Computed properties of MgFeO2 (R-3m)

This crystal was derived from MgNiO2 (R-3m; itself made from NiO by substitution) by replacing Ni by Fe.

How was it computed?
The DFT code relaxed the cell in PBEsol, with the DFT code's soft PAW datasets, plane waves to 420 eV, Gaussian smearing of 0.1 eV. A copy was also relaxed with the machine-learned potential PET-OMat-S.

Computing times, on virtual CPUs of a shared Intel Xeon (Granite Rapids) server
Method | k-points | One run
PBEsol | 14×14×14 | 2.4 min on 1 CPU
r2SCAN | 14×14×14 | 1.9 min on 2 CPUs
HSE03 | 8×8×8 | 4.7 min on 2 CPUs
PET-OMat-S | n/a | under 1 s on 1 CPU
One run is the wall time to compute the 4-atom cell from scratch, at fixed geometry with those k-points, plus any analysis of its bands, orbitals and charges, which differs between methods.

The density of states is a broadened average over interpolated bands, and can be 20% or more from the value at the Fermi level itself. PBEsol often misses the gap of magnetic compounds like this one. The Fermi velocity is from interpolated bands, which at times puts it 10 to 20% too low. Bulk MgFeO2 was computed with parallel spins. At its relaxed geometry under PBEsol, the lower of two antiparallel starts ends within 15 meV per magnetic atom, so the true order is left open.

Where are the atoms?
data_MgFeO2
_symmetry_space_group_name_H-M 'R-3m'
_symmetry_Int_Tables_number 166
_cell_length_a 2.95
_cell_length_b 2.95
_cell_length_c 14.974
_cell_angle_alpha 90
_cell_angle_beta 90
_cell_angle_gamma 120
loop_
_atom_site_label
_atom_site_fract_x
_atom_site_fract_y
_atom_site_fract_z
O1 0 0 0.254
Mg1 0 0 0
Fe1 0 0 0.5

What is known of its stability?
At 0 K, PBEsol finds no imaginary vibration at the zone centre, though PET-OMat-S finds it unstable against strain.

What does the calculation predict?
Property | PBEsol | PET-OMat-S
Formation energy (eV/atom) | −1.806 | n/a
Spin moment per atom (μB) | 1.00 | n/a
Volume per atom (Å³) | 9.41 | 10.12
Density of states at E_F (states/eV per atom) | 0.44 | n/a
Highest phonon at Γ (cm⁻¹) | 541 | 511
Mean Fermi velocity (10⁵ m/s) | 2.5 | n/a

It has no band gap in PBEsol, and the states at the Fermi level are mainly Fe d.